Relaxed structures: Cs2SrMg2S4

In Cs2SrMg2S4, every Sr atom was replaced by Ca or Ba. Each began in the structure of Cs2SrMg2S4, and the atoms and the lattice relaxed within its symmetry.

Cs2SrMg2S4 (C2/m), relaxed in LDA (GPAW):
{"group": "C2/m", "cell": {"a": 15.884, "b": 4.165, "c": 7.925, "beta": 109.12}, "sites": [["Cs", "4i", 0.1254, 0, 0.5346], ["Mg", "4i", 0.1731, 0.5, 0.9752], ["S", "4i", 0.0273, 0.5, 0.7673], ["S", "4i", 0.2048, 0, 0.154], ["Sr", "2a", 0, 0, 0]]}

Cs2SrMg2S4 (C2/m), relaxed in r2SCAN+D3(BJ)-ATM (our DFT code):
{"group": "C2/m", "cell": {"a": 16.205, "b": 4.228, "c": 8.146, "beta": 109.03}, "sites": [["Cs", "4i", 0.1259, 0, 0.5327], ["Mg", "4i", 0.1736, 0.5, 0.9746], ["S", "4i", 0.0294, 0.5, 0.7724], ["S", "4i", 0.2045, 0, 0.1487], ["Sr", "2a", 0, 0, 0]]}

Cs2CaMg2S4 (C2/m), relaxed in PBEsol (our DFT code):
{"group": "C2/m", "cell": {"a": 15.677, "b": 4.148, "c": 7.95, "beta": 107.79}, "sites": [["Ca", "2a", 0, 0, 0], ["Cs", "4i", 0.1255, 0, 0.535], ["Mg", "4i", 0.1711, 0.5, 0.9777], ["S", "4i", 0.0228, 0.5, 0.7778], ["S", "4i", 0.2027, 0, 0.1551]]}

Cs2BaMg2S4 (C2/m), relaxed in PBEsol (our DFT code):
{"group": "C2/m", "cell": {"a": 16.71, "b": 4.284, "c": 8.253, "beta": 111.42}, "sites": [["Ba", "2a", 0, 0, 0], ["Cs", "4i", 0.1228, 0, 0.5406], ["Mg", "4i", 0.1752, 0.5, 0.9721], ["S", "4i", 0.0316, 0.5, 0.7633], ["S", "4i", 0.2079, 0, 0.1469]]}

Cs2BaMg2S4 (C2/m), relaxed in LDA (GPAW):
{"group": "C2/m", "cell": {"a": 16.492, "b": 4.232, "c": 8.086, "beta": 111.25}, "sites": [["Ba", "2a", 0, 0, 0], ["Cs", "4i", 0.1237, 0, 0.5368], ["Mg", "4i", 0.1753, 0.5, 0.9726], ["S", "4i", 0.0322, 0.5, 0.7592], ["S", "4i", 0.2082, 0, 0.1503]]}

Cs2BaMg2S4 (C2/m), relaxed in r2SCAN+D3(BJ)-ATM (our DFT code):
{"group": "C2/m", "cell": {"a": 16.819, "b": 4.297, "c": 8.3, "beta": 111.02}, "sites": [["Ba", "2a", 0, 0, 0], ["Cs", "4i", 0.1241, 0, 0.535], ["Mg", "4i", 0.1758, 0.5, 0.9722], ["S", "4i", 0.0343, 0.5, 0.7652], ["S", "4i", 0.2079, 0, 0.1454]]}
